Computed properties of Ti2Mn2VFeAl2 (P-4m2)

Ti2Mn2VFeAl2 was derived from TiMnFeAl (F-43m) by replacing 50% of the Fe by V in an ordered pattern.

Structure relaxed by r2SCAN in the program VASP. Relaxed separately: the machine-learned potential PET-OMat-S.

Computing times, on virtual CPUs of a shared AMD EPYC server
Method | k-points | One run
r2SCAN (VASP) | 9×9×6 | not given
r2SCAN (GPAW) | 9×9×6 | 13 min on 8 CPUs
HLE17 (VASP) | 9×9×6 | not given
PET-OMat-S | n/a | under 1 s on 1 CPU
PBEsol+DMFT (w2dynamics) | 10×10×8 | not given
One run is the wall time to compute the 8-atom cell from scratch, at fixed geometry with those k-points, plus any analysis of its bands, orbitals and charges, which differs between methods. DMFT's k-points and times are for primitive cells, which can have fewer atoms, and one run covers its bands and all the iterations of its loop.

r2SCAN tends to overstate a metal's moments. The formation energy's elemental references include antiferromagnetic fcc Mn. The spins were started parallel, and another order may lie lower.

{"space_group": "P-4m2 (No. 115)", "abc_angstrom": [4.323, 4.323, 6.094], "angles": [90, 90, 90], "sites": [["Al", "2g", 0.5, 0, 0.2513], ["Ti", "2g", 0, 0.5, 0.2571], ["Mn", "1d", 0, 0, 0.5], ["Mn", "1b", 0.5, 0.5, 0], ["V", "1a", 0, 0, 0], ["Fe", "1c", 0.5, 0.5, 0.5]]}

Formation energy (eV/atom): PET-OMat-S gives −0.274
Volume per atom (Å³): PET-OMat-S gives 13.59
Bulk modulus (GPa): PET-OMat-S gives 125

Dynamical mean-field theory (PBEsol+DMFT in w2dynamics; U = 6.6 eV and J = 0.82 eV on Fe d; U = 6 eV and J = 0.76 eV on Mn d; U = 3.7 eV and J = 0.57 eV on Ti d; U = 4.9 eV and J = 0.64 eV on V d) describes the paramagnet at 600 K. Such results depend on U and J. The paramagnet is a bad metal, in which d electrons of Mn scatter too strongly to form quasiparticles, so it has no mass enhancement. It has unscreened d moments of up to 2.2 μB.

At 0 K, PET-OMat-S finds no imaginary vibration in a supercell of 64 atoms.